Relaxed structures: BaLi2SnSe4

The Li and Sn atoms of BaLi2SnSe4 were arranged in different patterns on the sites that they share. All patterns used one cell of 16 atoms with 6 of these sites, and the atoms and the lattice relaxed.

BaLi2SnSe4 (I-4), relaxed in PBE (VASP):
{"group": "I-4", "cell": {"a": 6.963, "c": 9.823}, "sites": [["Ba", "2a", 0, 0, 0], ["Li", "2b", 0, 0, 0.5], ["Li", "2d", 0, 0.5, 0.75], ["Se", "8g", 0.1958, 0.7779, 0.3556], ["Sn", "2c", 0, 0.5, 0.25]]}
